Relaxed structures: Si2GeSn

One point defect at a time was put into Si2GeSn: Sn-on-Ge antisite; Si interstitial; Ge interstitial. The perfect cell has 52 atoms. Its lattice was held, and the atoms relaxed.

Si2GeSn (R3m), relaxed in PBE (our DFT code):
{"group": "R3m", "cell": {"a": 4.13, "c": 20.278}, "sites": [["Ge", "3a", 0, 0, 0.7501], ["Si", "3a", 0, 0, 0.3798], ["Si", "3a", 0, 0, 0.8698], ["Sn", "3a", 0, 0, 0.2503]]}

A neutral Sn-on-Ge antisite in Si2GeSn (R3m), 52-atom cell, relaxed in PBE (our DFT code):
{"group": "R3", "cell": {"a": 14.89, "c": 20.278}, "sites": [["Ge", "9b", 0.0237, 0.4334, 0.9175], ["Ge", "9b", 0.0501, 0.8709, 0.5833], ["Ge", "9b", 0.1005, 0.7435, 0.9161], ["Ge", "9b", 0.1792, 0.0505, 0.9161], ["Si", "3a", 0, 0, 0.1232], ["Si", "3a", 0, 0, 0.6202], ["Si", "9b", 0.0258, 0.4377, 0.2868], ["Si", "9b", 0.0271, 0.436, 0.7981], ["Si", "9b", 0.0502, 0.8711, 0.9523], ["Si", "9b", 0.0513, 0.8717, 0.4636], ["Si", "9b", 0.1026, 0.7432, 0.7966], ["Si", "9b", 0.1031, 0.7444, 0.2871], ["Si", "9b", 0.1794, 0.0511, 0.7966], ["Si", "9b", 0.1895, 0.0548, 0.2894], ["Sn", "3a", 0, 0, 0.2503], ["Sn", "3a", 0, 0, 0.7496], ["Sn", "9b", 0.0256, 0.4362, 0.4162], ["Sn", "9b", 0.0522, 0.8707, 0.0813], ["Sn", "9b", 0.1026, 0.7436, 0.4165], ["Sn", "9b", 0.1814, 0.052, 0.4181]]}

A neutral Si interstitial in Si2GeSn (R3m), 52-atom cell, relaxed in PBE (our DFT code):
{"group": "R3", "cell": {"a": 14.89, "c": 20.278}, "sites": [["Ge", "3a", 0, 0, 0.6356], ["Ge", "9b", 0.0245, 0.4365, 0.3039], ["Ge", "9b", 0.0541, 0.8677, 0.9743], ["Ge", "9b", 0.1036, 0.745, 0.3031], ["Ge", "9b", 0.1782, 0.0498, 0.3038], ["Si", "3a", 0, 0, 0.008], ["Si", "3a", 0, 0, 0.5162], ["Si", "3a", 0, 0, 0.8874], ["Si", "9b", 0.0218, 0.4324, 0.6746], ["Si", "9b", 0.0287, 0.4366, 0.1845], ["Si", "9b", 0.0505, 0.8734, 0.8518], ["Si", "9b", 0.0505, 0.8714, 0.3397], ["Si", "9b", 0.0994, 0.7438, 0.674], ["Si", "9b", 0.1015, 0.7416, 0.1839], ["Si", "9b", 0.1793, 0.0501, 0.6703], ["Si", "9b", 0.1804, 0.0508, 0.1843], ["Sn", "3a", 0, 0, 0.1391], ["Sn", "9b", 0.0252, 0.4373, 0.8035], ["Sn", "9b", 0.0511, 0.8721, 0.469], ["Sn", "9b", 0.1029, 0.7435, 0.8031], ["Sn", "9b", 0.1859, 0.0528, 0.7991]]}

A neutral Ge interstitial in Si2GeSn (R3m), 52-atom cell, relaxed in PBE (our DFT code):
{"group": "R3", "cell": {"a": 14.89, "c": 20.278}, "sites": [["Ge", "3a", 0, 0, 0.2526], ["Ge", "3a", 0, 0, 0.9979], ["Ge", "9b", 0.0255, 0.4362, 0.9172], ["Ge", "9b", 0.0497, 0.8717, 0.5833], ["Ge", "9b", 0.1043, 0.7402, 0.9165], ["Ge", "9b", 0.1855, 0.0531, 0.9151], ["Si", "3a", 0, 0, 0.1315], ["Si", "3a", 0, 0, 0.62], ["Si", "9b", 0.0227, 0.4314, 0.798], ["Si", "9b", 0.0298, 0.438, 0.2866], ["Si", "9b", 0.0506, 0.8714, 0.4638], ["Si", "9b", 0.0528, 0.869, 0.9527], ["Si", "9b", 0.1014, 0.7454, 0.7974], ["Si", "9b", 0.1037, 0.7441, 0.2865], ["Si", "9b", 0.1789, 0.0498, 0.2869], ["Si", "9b", 0.1795, 0.0517, 0.7957], ["Sn", "3a", 0, 0, 0.7493], ["Sn", "9b", 0.0263, 0.4366, 0.4157], ["Sn", "9b", 0.0542, 0.8679, 0.086], ["Sn", "9b", 0.1026, 0.7448, 0.4159], ["Sn", "9b", 0.1782, 0.0503, 0.4164]]}

A neutral Ge interstitial in Si2GeSn (R3m), 52-atom cell, relaxed in r2SCAN (VASP):
{"group": "R3", "cell": {"a": 14.767, "c": 20.138}, "sites": [["Ge", "3a", 0, 0, 0.2528], ["Ge", "3a", 0, 0, 0.9969], ["Ge", "9b", 0.0258, 0.4364, 0.9174], ["Ge", "9b", 0.0495, 0.8713, 0.5834], ["Ge", "9b", 0.1048, 0.7405, 0.9165], ["Ge", "9b", 0.1854, 0.0535, 0.915], ["Si", "3a", 0, 0, 0.1318], ["Si", "3a", 0, 0, 0.6199], ["Si", "9b", 0.0231, 0.432, 0.7983], ["Si", "9b", 0.0296, 0.4378, 0.2863], ["Si", "9b", 0.0506, 0.8714, 0.4641], ["Si", "9b", 0.0528, 0.8693, 0.9524], ["Si", "9b", 0.1018, 0.7451, 0.7975], ["Si", "9b", 0.1032, 0.7442, 0.2864], ["Si", "9b", 0.1783, 0.0496, 0.2871], ["Si", "9b", 0.1797, 0.0519, 0.7959], ["Sn", "3a", 0, 0, 0.7495], ["Sn", "9b", 0.0262, 0.4365, 0.4157], ["Sn", "9b", 0.054, 0.8685, 0.0856], ["Sn", "9b", 0.1022, 0.7444, 0.4159], ["Sn", "9b", 0.1783, 0.0504, 0.4165]]}
